Computed properties of Sc4HfZrIn2 (I4/mmm)

This crystal was built from Sc2ZrIn (P4/mmm) by replacing 50% of the Zr by Hf in an ordered pattern.

How was it computed?
r2SCAN: meta-GGA DFT (our DFT code), gave the structure
HSE06: hybrid DFT (our DFT code), relaxed for itself
PBEsol: plane-wave DFT (our DFT code), relaxed for itself
MACE-MPA-0: machine-learned potential, relaxed for itself

Computing times, on virtual CPUs of a shared AMD EPYC server
Method | k-points | One run
r2SCAN (our DFT code) | 7×7×7 | 72 s on 1 CPU
r2SCAN (VASP) | 7×7×7 | not given
PBEsol (our DFT code) | 7×7×7 | 44 s on 1 CPU
LAK (VASP) | 7×7×7 | not given
MS-B86bl (VASP) | 7×7×7 | not given
HSE06 (our DFT code) | 6×6×6 | 64 s on 6 CPUs
HSE12s (our DFT code) | 6×6×6 | 69 s on 6 CPUs
MACE-MPA-0 | n/a | under 1 s on 1 CPU
One run is the wall time to compute the 8-atom cell from scratch, at fixed geometry with those k-points, plus any analysis of its bands, orbitals and charges, which differs between methods.

HSE06 tends to make a metal's bands too wide and its moments too large, so a GGA is often nearer to measurement. The density of states is a broadened average over interpolated bands, and can be 20% or more from the value at the Fermi level itself.

What does the calculation predict?
Property | r2SCAN | HSE06 | PBEsol | MACE-MPA-0
Formation energy (eV/atom) | −0.296 | −0.284 | −0.270 | −0.234
Volume per atom (Å³) | 22.96 | 23.07 | 22.12 | 22.98
Bulk modulus (GPa) | n/a | 77 | 79 | 75
Density of states within 0.4 eV of E_F (states/eV per atom) | 0.90 | 0.71 | 0.97 | n/a
Shear modulus (GPa) | n/a | 48 | 43 | 42
Debye temperature from elasticity (K) | n/a | 326 | 307 | 304

It has no band gap in r2SCAN. It has none in HSE06 or HSE12s either.

What is known of its stability?
At 0 K, r2SCAN finds no imaginary vibration at the zone centre.

Where are the atoms?
The crystal is tetragonal, I4/mmm (No. 139), with a = 4.695 Å, c = 16.665 Å. Its sites are Sc 8g (0, 1/2, 0.1280); Hf 2a (0, 0, 0); Zr 2b (0, 0, 1/2); In 4e (0, 0, 0.2503).